Relaxed structures: LaPdAg2In4

One point defect at a time was put into LaPdAg2In4: Pd vacancy; Ag-on-Pd antisite; In vacancy (4-fold site). The perfect cell has 32 atoms. Its lattice was held, and the atoms relaxed.

LaPdAg2In4 (R-3m), relaxed in PBEsol:
{"group": "R-3m", "cell": {"a": 4.647, "c": 27.874}, "sites": [["Ag", "6c", 0, 0, 0.2423], ["In", "6c", 0, 0, 0.1319], ["In", "6c", 0, 0, 0.3987], ["La", "3a", 0, 0, 0], ["Pd", "3b", 0, 0, 0.5]]}

LaPdAg2In4 (R-3m), relaxed in r2SCAN+D3(BJ)-ATM:
{"group": "R-3m", "cell": {"a": 4.655, "c": 28.365}, "sites": [["Ag", "6c", 0, 0, 0.2414], ["In", "6c", 0, 0, 0.132], ["In", "6c", 0, 0, 0.3999], ["La", "3a", 0, 0, 0], ["Pd", "3b", 0, 0, 0.5]]}

A neutral Pd vacancy in LaPdAg2In4 (R-3m), 32-atom cell, relaxed in r2SCAN:
{"group": "R-3m", "cell": {"a": 9.342, "c": 28.589}, "sites": [["Ag", "6c", 0, 0, 0.2587], ["Ag", "18h", 0.0007, 0.5003, 0.739], ["In", "6c", 0, 0, 0.0982], ["In", "6c", 0, 0, 0.3677], ["In", "18h", 0.0008, 0.5004, 0.1001], ["In", "18h", 0.0009, 0.5004, 0.632], ["La", "3b", 0, 0, 0.5], ["La", "9d", 0, 0.5, 0.5], ["Pd", "9e", 0, 0.5, 0]]}

A neutral Pd vacancy in LaPdAg2In4 (R-3m), 32-atom cell, relaxed in PBEsol:
{"group": "R-3m", "cell": {"a": 9.293, "c": 27.874}, "sites": [["Ag", "6c", 0, 0, 0.2414], ["Ag", "18h", 0.0002, 0.5001, 0.2408], ["In", "6c", 0, 0, 0.132], ["In", "6c", 0, 0, 0.4005], ["In", "18h", 0.0001, 0.5001, 0.3985], ["In", "18h", 0.0024, 0.5012, 0.1321], ["La", "3a", 0, 0, 0], ["La", "9e", 0, 0.5, 0], ["Pd", "9d", 0, 0.5, 0.5]]}

A neutral Pd vacancy in LaPdAg2In4 (R-3m), 32-atom cell, relaxed in r2SCAN+D3(BJ)-ATM:
{"group": "R-3m", "cell": {"a": 9.31, "c": 28.365}, "sites": [["Ag", "6c", 0, 0, 0.2594], ["Ag", "18h", 0.0004, 0.5002, 0.7394], ["In", "6c", 0, 0, 0.0983], ["In", "6c", 0, 0, 0.3679], ["In", "18h", 0.0001, 0.5001, 0.1004], ["In", "18h", 0.0022, 0.5011, 0.6322], ["La", "3b", 0, 0, 0.5], ["La", "9d", 0, 0.5, 0.5], ["Pd", "9e", 0, 0.5, 0]]}

A neutral Ag-on-Pd antisite in LaPdAg2In4 (R-3m), 32-atom cell, relaxed in r2SCAN:
{"group": "R-3m", "cell": {"a": 9.342, "c": 28.589}, "sites": [["Ag", "3a", 0, 0, 0], ["Ag", "6c", 0, 0, 0.2489], ["Ag", "18h", 0.003, 0.5015, 0.7383], ["In", "6c", 0, 0, 0.1013], ["In", "6c", 0, 0, 0.3675], ["In", "18h", 0.0059, 0.503, 0.1005], ["In", "18h", 0.013, 0.5065, 0.3703], ["La", "3b", 0, 0, 0.5], ["La", "9d", 0, 0.5, 0.5], ["Pd", "9e", 0, 0.5, 0]]}

A neutral Ag-on-Pd antisite in LaPdAg2In4 (R-3m), 32-atom cell, relaxed in PBEsol:
{"group": "R-3m", "cell": {"a": 9.293, "c": 27.874}, "sites": [["Ag", "3b", 0, 0, 0.5], ["Ag", "6c", 0, 0, 0.2488], ["Ag", "18h", 0.0023, 0.5011, 0.2403], ["In", "6c", 0, 0, 0.132], ["In", "6c", 0, 0, 0.3968], ["In", "18h", 0.0042, 0.5021, 0.602], ["In", "18h", 0.01, 0.505, 0.87], ["La", "3a", 0, 0, 0], ["La", "9e", 0, 0.5, 0], ["Pd", "9d", 0, 0.5, 0.5]]}

A neutral Ag-on-Pd antisite in LaPdAg2In4 (R-3m), 32-atom cell, relaxed in r2SCAN+D3(BJ)-ATM:
{"group": "R-3m", "cell": {"a": 9.31, "c": 28.365}, "sites": [["Ag", "3a", 0, 0, 0], ["Ag", "6c", 0, 0, 0.2505], ["Ag", "18h", 0.0028, 0.5014, 0.7387], ["In", "6c", 0, 0, 0.1018], ["In", "6c", 0, 0, 0.3677], ["In", "18h", 0.0052, 0.5026, 0.1008], ["In", "18h", 0.0116, 0.5058, 0.3702], ["La", "3b", 0, 0, 0.5], ["La", "9d", 0, 0.5, 0.5], ["Pd", "9e", 0, 0.5, 0]]}

A neutral In vacancy (4-fold site) in LaPdAg2In4 (R-3m), 32-atom cell, relaxed in r2SCAN:
{"group": "R3m", "cell": {"a": 9.342, "c": 28.589}, "sites": [["Ag", "3a", 0, 0, 0.2608], ["Ag", "3a", 0, 0, 0.7529], ["Ag", "9b", 0.0096, 0.5048, 0.255], ["Ag", "9b", 0.0676, 0.5338, 0.754], ["In", "3a", 0, 0, 0.3651], ["In", "3a", 0, 0, 0.6322], ["In", "3a", 0, 0, 0.9082], ["In", "9b", 0.0061, 0.5031, 0.895], ["In", "9b", 0.0092, 0.5046, 0.3673], ["In", "9b", 0.0108, 0.5054, 0.6354], ["In", "9b", 0.016, 0.508, 0.0912], ["La", "3a", 0, 0, 0.4954], ["La", "9b", 0.0188, 0.5094, 0.4989], ["Pd", "3a", 0, 0, 0.0148], ["Pd", "9b", 0.1669, 0.3338, 0.3262]]}

A neutral In vacancy (4-fold site) in LaPdAg2In4 (R-3m), 32-atom cell, relaxed in PBEsol:
{"group": "R3m", "cell": {"a": 9.293, "c": 27.874}, "sites": [["Ag", "3a", 0, 0, 0.2518], ["Ag", "3a", 0, 0, 0.7605], ["Ag", "9b", 0.0103, 0.5051, 0.7544], ["Ag", "9b", 0.0583, 0.5292, 0.2544], ["In", "3a", 0, 0, 0.1317], ["In", "3a", 0, 0, 0.4085], ["In", "3a", 0, 0, 0.8658], ["In", "9b", 0.0069, 0.5034, 0.3929], ["In", "9b", 0.0085, 0.5042, 0.8678], ["In", "9b", 0.0121, 0.506, 0.1355], ["In", "9b", 0.0147, 0.5074, 0.5928], ["La", "3a", 0, 0, 0.9957], ["La", "9b", 0.0195, 0.5097, 0.9988], ["Pd", "3a", 0, 0, 0.5185], ["Pd", "9b", 0.1669, 0.3337, 0.8255]]}

A neutral In vacancy (4-fold site) in LaPdAg2In4 (R-3m), 32-atom cell, relaxed in r2SCAN+D3(BJ)-ATM:
{"group": "R3m", "cell": {"a": 9.31, "c": 28.365}, "sites": [["Ag", "3a", 0, 0, 0.2478], ["Ag", "3a", 0, 0, 0.7395], ["Ag", "9b", 0.1716, 0.3431, 0.0781], ["Ag", "9b", 0.1999, 0.3999, 0.5791], ["In", "3a", 0, 0, 0.0918], ["In", "3a", 0, 0, 0.3678], ["In", "3a", 0, 0, 0.6348], ["In", "9b", 0.1697, 0.3395, 0.4388], ["In", "9b", 0.1711, 0.3422, 0.966], ["In", "9b", 0.1721, 0.3441, 0.6981], ["In", "9b", 0.1747, 0.3493, 0.2417], ["La", "3a", 0, 0, 0.5045], ["La", "9b", 0.176, 0.3521, 0.8344], ["Pd", "3a", 0, 0, 0.9847], ["Pd", "9b", 0.0005, 0.5002, 0.0073]]}
